Relaxed structures: Ga2AlBAs4

One point defect at a time was put into Ga2AlBAs4: B vacancy; Al vacancy. The perfect cell has 72 atoms. Its lattice was held, and the atoms relaxed.

Ga2AlBAs4 (R3m), relaxed in r2SCAN+rVV10:
{"group": "R3m", "cell": {"a": 3.853, "c": 38.005}, "sites": [["Al", "3a", 0, 0, 0.2502], ["As", "3a", 0, 0, 0.186], ["As", "3a", 0, 0, 0.4317], ["As", "3a", 0, 0, 0.6939], ["As", "3a", 0, 0, 0.9402], ["B", "3a", 0, 0, 0.7482], ["Ga", "3a", 0, 0, 0.0041], ["Ga", "3a", 0, 0, 0.4958]]}

A neutral B vacancy in Ga2AlBAs4 (R3m), 72-atom cell, relaxed in r2SCAN:
71
Lattice="5.7981 10.0426 0 5.7981 -10.0426 0 -1.9327 -1.1158 -12.6997" pbc="T T T"
Ga 7.73 -4.464 -12.562
Ga 1.943 -1.11 -12.575
Ga 5.79 -1.107 -12.574
Ga 9.664 -1.112 -12.586
Ga 3.869 2.221 -12.574
Ga 5.801 5.578 -12.586
Ga 2.058 -7.739 -12.438
Ga 5.672 -7.741 -12.432
Ga 3.862 -4.608 -12.432
As 1.925 -3.349 -11.672
As 5.801 -3.348 -11.672
As -0.005 -0.006 -11.672
As 3.867 0.001 -11.657
As 7.738 -0.003 -11.671
As 1.934 3.35 -11.672
As 5.799 3.355 -11.671
As 3.869 6.697 -11.692
As 3.864 -6.696 -11.083
B 1.802 -3.345 -9.616
B 5.927 -3.343 -9.615
B -0.063 -0.114 -9.616
B 7.799 -0.117 -9.612
B 3.867 0.001 -9.583
B 2.001 3.457 -9.615
B 5.731 3.465 -9.612
B 3.868 6.697 -9.625
As 3.868 -9.229 -8.99
As 1.672 -5.426 -8.99
As 6.06 -5.428 -8.994
As 7.761 -2.25 -8.973
As -0.031 -2.25 -8.975
As 3.868 -2.226 -8.969
As 1.938 1.115 -8.969
As 5.793 1.113 -8.957
As 3.865 4.499 -8.973
Ga 3.868 -8.953 -6.562
Ga 1.911 -5.564 -6.562
Ga 5.818 -5.568 -6.567
Ga -0.004 -2.234 -6.521
Ga 3.869 -2.232 -6.533
Ga 7.73 -2.241 -6.515
Ga 1.934 1.119 -6.533
Ga 5.794 1.114 -6.51
Ga 3.857 4.467 -6.515
As 5.79 -7.802 -5.657
As 3.869 -4.475 -5.657
As 7.748 2.242 -5.654
As 7.732 -4.463 -5.588
As 1.934 -1.115 -5.637
As 5.798 -1.125 -5.607
As 9.661 -1.132 -5.607
As 3.857 2.237 -5.607
As 5.783 5.585 -5.607
Al 5.792 -7.785 -3.187
Al 3.885 -4.481 -3.187
Al 1.93 -1.117 -3.194
Al 5.802 -1.145 -3.153
Al 9.663 -1.123 -3.166
Al 3.842 2.25 -3.153
Al 7.762 2.25 -3.185
Al 5.792 5.583 -3.166
Al 7.715 -4.472 -3.131
As 1.943 -3.351 -2.318
As 0.002 0.011 -2.318
As 3.866 0 -2.303
As 7.729 0.01 -2.302
As 5.806 3.341 -2.302
As 3.861 6.693 -2.281
As 3.882 -6.685 -2.219
As 5.79 -3.37 -2.208
As 1.909 3.351 -2.208

A neutral B vacancy in Ga2AlBAs4 (R3m), 72-atom cell, relaxed in PBEsol:
71
Lattice="5.7788 10.0092 0 5.7788 -10.0092 0 -1.9263 -1.1121 -12.6933" pbc="T T T"
Ga 7.703 -4.45 -12.552
Ga 1.939 -1.105 -12.579
Ga 5.769 -1.101 -12.579
Ga 9.631 -1.106 -12.576
Ga 3.858 2.21 -12.579
Ga 5.784 5.558 -12.576
Ga 2.103 -7.683 -12.4
Ga 5.6 -7.687 -12.396
Ga 3.848 -4.652 -12.396
As 1.928 -3.342 -11.661
As 5.773 -3.341 -11.662
As -0.004 0.004 -11.661
As 7.711 0.007 -11.658
As 1.92 3.333 -11.662
As 5.788 3.338 -11.658
As 3.856 6.675 -11.679
As 3.854 0.001 -11.645
As 3.853 -6.672 -10.842
B 1.804 -3.324 -9.611
B 5.897 -3.321 -9.612
B -0.051 -0.112 -9.611
B 7.759 -0.112 -9.605
B 3.854 0.001 -9.576
B 1.998 3.431 -9.612
B 5.709 3.439 -9.605
B 3.855 6.674 -9.619
As 3.856 -9.191 -9.008
As 1.673 -5.411 -9.008
As 6.036 -5.412 -9.012
As -0.027 -2.24 -8.987
As 3.855 -2.22 -8.982
As 7.732 -2.242 -8.984
As 1.931 1.112 -8.982
As 5.774 1.11 -8.964
As 3.851 4.481 -8.984
Ga 3.856 -8.923 -6.578
Ga 1.905 -5.545 -6.578
Ga 5.801 -5.548 -6.584
Ga -0.005 -2.227 -6.537
Ga 3.856 -2.226 -6.543
Ga 7.705 -2.234 -6.528
Ga 1.926 1.116 -6.543
Ga 5.776 1.11 -6.512
Ga 3.844 4.453 -6.528
As 5.769 -7.773 -5.663
As 3.857 -4.463 -5.663
As 7.727 2.237 -5.659
As 7.705 -4.449 -5.592
As 1.927 -1.112 -5.645
As 5.779 -1.126 -5.61
As 9.629 -1.126 -5.617
As 3.841 2.231 -5.61
As 5.766 5.565 -5.617
Al 5.772 -7.75 -3.193
Al 3.879 -4.472 -3.193
Al 5.782 -1.155 -3.154
Al 1.92 -1.116 -3.2
Al 9.634 -1.122 -3.175
Al 3.817 2.249 -3.154
Al 7.748 2.249 -3.191
Al 5.772 5.568 -3.175
Al 7.683 -4.461 -3.135
As 1.941 -3.344 -2.312
As 0.001 0.017 -2.312
As 3.853 0.001 -2.304
As 7.703 0.011 -2.305
As 5.788 3.329 -2.305
As 3.845 6.668 -2.274
As 3.876 -6.66 -2.186
As 5.768 -3.367 -2.177
As 1.894 3.343 -2.177

A neutral B vacancy in Ga2AlBAs4 (R3m), 72-atom cell, relaxed in r2SCAN+rVV10:
71
Lattice="5.7789 10.0093 0 5.7789 -10.0093 0 -1.9263 -1.1121 -12.6682" pbc="T T T"
Ga 9.632 -1.108 -12.554
Ga 5.782 5.559 -12.554
Ga 7.704 -4.449 -12.531
Ga 1.937 -1.106 -12.548
Ga 5.771 -1.103 -12.547
Ga 3.856 2.213 -12.547
Ga 2.06 -7.708 -12.402
Ga 5.643 -7.711 -12.397
Ga 3.849 -4.603 -12.397
As 3.856 6.675 -11.662
As 1.922 -3.338 -11.644
As 5.779 -3.337 -11.644
As -0.004 -0.003 -11.644
As 3.854 0.001 -11.629
As 7.711 -0.001 -11.642
As 1.926 3.337 -11.644
As 5.781 3.342 -11.642
As 3.851 -6.674 -11.011
B 1.804 -3.332 -9.589
B 5.898 -3.33 -9.59
B -0.057 -0.108 -9.589
B 7.766 -0.109 -9.585
B 3.854 0.001 -9.558
B 1.992 3.436 -9.59
B 5.715 3.444 -9.585
B 3.855 6.674 -9.599
As 3.856 -9.184 -8.972
As 1.68 -5.415 -8.972
As 6.028 -5.417 -8.976
As -0.027 -2.24 -8.954
As 7.732 -2.241 -8.952
As 3.852 4.48 -8.952
As 3.855 -2.222 -8.949
As 1.929 1.113 -8.949
As 5.776 1.11 -8.935
Ga 3.855 -8.92 -6.551
Ga 1.908 -5.547 -6.551
Ga 5.798 -5.55 -6.556
Ga -0.004 -2.227 -6.51
Ga 3.856 -2.225 -6.519
Ga 7.705 -2.233 -6.503
Ga 1.927 1.116 -6.519
Ga 5.776 1.11 -6.494
Ga 3.845 4.453 -6.503
As 5.77 -7.775 -5.643
As 3.857 -4.461 -5.643
As 7.706 -4.448 -5.576
As 1.927 -1.112 -5.625
As 5.779 -1.123 -5.594
As 9.629 -1.126 -5.597
As 3.843 2.23 -5.594
As 7.723 2.235 -5.639
As 5.765 5.566 -5.597
Al 5.773 -7.758 -3.18
Al 3.873 -4.467 -3.18
Al 1.923 -1.114 -3.188
Al 9.632 -1.12 -3.163
Al 7.739 2.244 -3.178
Al 5.773 5.565 -3.163
Al 7.688 -4.458 -3.126
Al 5.782 -1.144 -3.146
Al 3.826 2.243 -3.146
As 1.937 -3.341 -2.31
As 0.002 0.012 -2.31
As 3.853 0 -2.297
As 7.704 0.01 -2.297
As 5.787 3.33 -2.297
As 3.848 6.67 -2.274
As 3.871 -6.662 -2.205
As 5.77 -3.36 -2.195
As 1.901 3.341 -2.195

A neutral Al vacancy in Ga2AlBAs4 (R3m), 72-atom cell, relaxed in r2SCAN:
71
Lattice="5.7981 10.0426 0 5.7981 -10.0426 0 -1.9327 -1.1158 -12.6997" pbc="T T T"
Ga 5.795 -7.809 -12.57
Ga 7.73 -4.451 -12.627
Ga 1.933 -1.12 -12.57
Ga 5.808 -1.122 -12.627
Ga 9.652 -1.123 -12.631
Ga 3.868 2.233 -12.57
Ga 3.881 -4.454 -12.547
Ga 7.731 2.215 -12.549
Ga 5.783 5.588 -12.549
As 3.864 -6.694 -11.659
As 1.933 -3.349 -11.659
As -0.005 -0.003 -11.678
As 3.87 -0.003 -11.671
As 7.73 -0.016 -11.657
As 5.799 3.348 -11.66
As 1.932 3.353 -11.671
As 3.852 6.703 -11.657
As 5.812 -3.339 -11.65
B 3.871 -6.706 -9.596
B 1.926 -3.337 -9.596
B 5.809 -3.342 -9.592
B -0.018 -0.01 -9.615
B 3.875 -0.003 -9.605
B 7.739 -0.009 -9.601
B 5.79 3.343 -9.596
B 1.935 3.357 -9.605
B 3.862 6.707 -9.601
As 1.931 1.115 -8.96
As 3.865 -8.935 -8.948
As 1.93 -5.581 -8.947
As 5.802 -5.58 -8.946
As -0.008 -2.227 -8.948
As 3.867 -2.228 -8.946
As 7.737 -2.228 -8.941
As 5.8 1.113 -8.948
As 3.864 4.467 -8.948
Ga 1.923 -5.585 -6.495
Ga 5.809 -5.586 -6.495
Ga 3.865 -2.219 -6.495
Ga 7.842 -2.167 -6.495
Ga 9.666 0.988 -6.499
Ga 1.924 1.111 -6.504
Ga 5.805 1.111 -6.496
Ga 3.864 4.472 -6.496
Ga 5.689 7.877 -6.499
As 5.775 -7.831 -5.607
As 3.866 -4.463 -5.609
As 7.735 -4.432 -5.605
As 1.904 -1.126 -5.607
As 5.828 -1.128 -5.605
As 3.864 2.231 -5.613
As 7.757 2.211 -5.608
As 5.793 5.612 -5.608
As 9.666 -1.115 -5.33
Al 5.767 -7.899 -3.152
Al 3.865 -4.463 -3.164
Al 7.79 -4.392 -3.151
Al 1.841 -1.099 -3.152
Al 5.889 -1.101 -3.151
Al 7.763 2.143 -3.152
Al 3.865 2.231 -3.163
Al 5.737 5.651 -3.152
As 3.865 -6.701 -2.279
As 1.928 -3.345 -2.279
As 5.803 -3.345 -2.277
As -0.237 -0.137 -2.326
As 7.966 -0.138 -2.322
As 3.866 -0.013 -2.296
As 1.922 3.354 -2.296
As 5.809 3.354 -2.297
As 3.864 6.968 -2.322

A neutral Al vacancy in Ga2AlBAs4 (R3m), 72-atom cell, relaxed in PBEsol:
71
Lattice="5.7788 10.0092 0 5.7788 -10.0092 0 -1.9263 -1.1121 -12.6933" pbc="T T T"
Ga 5.776 -7.783 -12.561
Ga 7.704 -4.43 -12.644
Ga 1.926 -1.115 -12.561
Ga 5.794 -1.122 -12.644
Ga 9.615 -1.122 -12.649
Ga 3.855 2.226 -12.563
Ga 3.872 -4.438 -12.527
Ga 7.705 2.202 -12.536
Ga 5.76 5.572 -12.536
As -0.013 -0.008 -11.67
As 3.865 -0.007 -11.665
As 1.926 3.351 -11.665
As 3.851 -6.674 -11.637
As 1.925 -3.337 -11.637
As 5.801 -3.324 -11.63
As 7.705 -0.024 -11.641
As 5.78 3.337 -11.643
As 3.832 6.685 -11.641
B 3.858 -6.684 -9.578
B 1.919 -3.326 -9.578
B 5.792 -3.329 -9.575
B -0.024 -0.014 -9.608
B 3.867 -0.005 -9.6
B 7.714 -0.012 -9.588
B 5.771 3.332 -9.584
B 1.929 3.352 -9.6
B 3.847 6.686 -9.588
As 5.784 -5.56 -8.951
As 3.856 -2.22 -8.951
As 1.924 1.111 -8.978
As 5.783 1.107 -8.955
As 3.85 4.454 -8.955
As 3.852 -8.912 -8.95
As 1.923 -5.563 -8.95
As -0.013 -2.218 -8.95
As 7.716 -2.218 -8.939
Ga 1.914 -5.568 -6.498
Ga 5.793 -5.568 -6.5
Ga 3.853 -2.208 -6.5
Ga 7.829 -2.153 -6.49
Ga 9.634 0.969 -6.497
Ga 1.917 1.107 -6.52
Ga 5.787 1.105 -6.502
Ga 3.851 4.459 -6.502
Ga 5.656 7.859 -6.497
As 5.753 -7.809 -5.605
As 3.854 -4.448 -5.608
As 7.71 -4.412 -5.599
As 1.893 -1.123 -5.605
As 5.813 -1.126 -5.599
As 3.849 2.223 -5.616
As 7.735 2.2 -5.604
As 5.773 5.599 -5.604
As 9.634 -1.111 -5.267
Al 3.854 -4.448 -3.164
Al 3.851 2.223 -3.164
Al 5.752 -7.895 -3.148
Al 7.784 -4.369 -3.143
Al 1.817 -1.08 -3.148
Al 5.887 -1.084 -3.143
Al 7.734 2.113 -3.146
Al 5.697 5.641 -3.146
As -0.322 -0.186 -2.353
As 3.853 -6.688 -2.27
As 1.914 -3.328 -2.27
As 5.79 -3.33 -2.261
As 8.025 -0.187 -2.348
As 3.852 -0.018 -2.29
As 1.911 3.345 -2.29
As 5.793 3.345 -2.293
As 3.851 7.043 -2.348

A neutral Al vacancy in Ga2AlBAs4 (R3m), 72-atom cell, relaxed in r2SCAN+rVV10:
71
Lattice="5.7789 10.0093 0 5.7789 -10.0093 0 -1.9263 -1.1121 -12.6682" pbc="T T T"
Ga 7.704 -4.435 -12.602
Ga 5.791 -1.12 -12.602
Ga 9.618 -1.12 -12.606
Ga 5.776 -7.783 -12.54
Ga 3.869 -4.439 -12.513
Ga 1.926 -1.116 -12.54
Ga 3.855 2.226 -12.54
Ga 7.705 2.207 -12.517
Ga 5.764 5.57 -12.517
As -0.008 -0.004 -11.651
As 3.851 -6.673 -11.628
As 1.926 -3.338 -11.628
As 5.795 -3.327 -11.619
As 3.859 -0.004 -11.645
As 7.705 -0.017 -11.628
As 1.926 3.345 -11.645
As 5.78 3.337 -11.631
As 3.838 6.681 -11.628
B 3.858 -6.684 -9.567
B 1.92 -3.326 -9.567
B 5.79 -3.33 -9.563
B -0.019 -0.011 -9.59
B 3.864 -0.004 -9.581
B 7.713 -0.009 -9.574
B 1.929 3.348 -9.581
B 5.771 3.332 -9.569
B 3.848 6.685 -9.574
As 3.852 -8.908 -8.924
As 1.924 -5.562 -8.924
As 5.783 -5.561 -8.924
As -0.009 -2.219 -8.924
As 3.855 -2.221 -8.924
As 7.713 -2.22 -8.916
As 1.924 1.111 -8.942
As 5.782 1.109 -8.927
As 3.851 4.453 -8.927
Ga 1.916 -5.567 -6.48
Ga 5.791 -5.568 -6.481
Ga 3.853 -2.211 -6.481
Ga 7.819 -2.158 -6.477
Ga 9.634 0.981 -6.482
Ga 1.918 1.107 -6.493
Ga 5.786 1.107 -6.482
Ga 3.851 4.458 -6.482
Ga 5.666 7.853 -6.482
As 5.755 -7.805 -5.594
As 3.853 -4.448 -5.596
As 7.709 -4.416 -5.591
As 1.897 -1.122 -5.594
As 5.809 -1.125 -5.591
As 3.851 2.223 -5.601
As 7.732 2.203 -5.594
As 5.774 5.594 -5.594
As 9.634 -1.111 -5.3
Al 3.853 -4.448 -3.157
Al 3.852 2.224 -3.157
Al 5.748 -7.878 -3.145
Al 7.768 -4.375 -3.143
Al 1.83 -1.092 -3.145
Al 5.875 -1.094 -3.143
Al 7.737 2.13 -3.145
Al 5.714 5.636 -3.145
As 3.853 -6.68 -2.271
As 1.92 -3.332 -2.271
As 5.785 -3.333 -2.267
As 7.962 -0.15 -2.323
As -0.258 -0.149 -2.327
As 3.853 -0.014 -2.29
As 1.914 3.344 -2.29
As 5.791 3.343 -2.291
As 3.851 6.97 -2.323
